Tetragonal Au2CuIn from first principles

Au2CuIn was modelled from Au2CuIn (Pmmn) by relaxing it anew from a structure of space group I-4m2.

Method
Our DFT code relaxed the cell in r2SCAN, with our DFT code's soft PAW datasets, plane waves to 500 eV, Gaussian smearing of 0.1 eV. That geometry also served for the hybrid HSE06 (our DFT code). A copy was also relaxed with PBEsol (our DFT code) and the machine-learned potential PET-OMAD-S.

Computing times, on virtual CPUs of a shared AMD EPYC server
Method | k-points | One run
r2SCAN (our DFT code) | 13×13×13 | 83 s on 1 CPU
r2SCAN (VASP) | 13×13×13 | not given
PBEsol (our DFT code) | 13×13×13 | 54 s on 1 CPU
r2SCAN+SOC (our DFT code) | 13×13×13 | 80 s on 2 CPUs
r2SCAN-L (VASP) | 13×13×13 | not given
HSE06 (our DFT code) | 11×11×11 | 55 s on 8 CPUs
HISS (our DFT code) | 11×11×11 | 54 s on 8 CPUs
PET-OMAD-S | n/a | under 1 s on 1 CPU
One run is the wall time to compute the 4-atom cell from scratch, at fixed geometry with those k-points, plus any analysis of its bands, orbitals and charges, which differs between methods.

The Fermi velocity is from interpolated bands, which at times puts it 10 to 20% too low. HSE06 tends to make a metal's bands too wide and its moments too large, so a GGA is often nearer to measurement. The density of states is a broadened average over interpolated bands, and can be 20% or more from the value at the Fermi level itself.

Structure
The crystal is tetragonal, I-4m2 (No. 119), with a = 4.010 Å, c = 8.417 Å. Its sites are Cu 2b (0, 0, 1/2); In 2c (0, 1/2, 1/4); Au 2a (0, 0, 0), 2d (1/2, 0, 1/4).

Stability
At 0 K, PBEsol finds no imaginary vibration at the zone centre. In r2SCAN another structure, of space group Pmmn, lies 11 meV/atom lower.

Properties
Property | r2SCAN | HSE06 | PBEsol | PET-OMAD-S
Formation energy (eV/atom) | −0.107 | n/a | −0.105 | −0.100
Volume per atom (Å³) | 16.92 | n/a | 16.54 | 16.52
Bulk modulus (GPa) | n/a | n/a | n/a | 125
Density of states at E_F (states/eV per atom) | 0.28 | 0.24 | 0.29 | n/a
Highest phonon at Γ (cm⁻¹) | n/a | n/a | 156 | 153
Mean Fermi velocity (10⁵ m/s) | 11.0 | 12.3 | 10.5 | n/a

It has no band gap in r2SCAN. It has none in HSE06 or HISS either.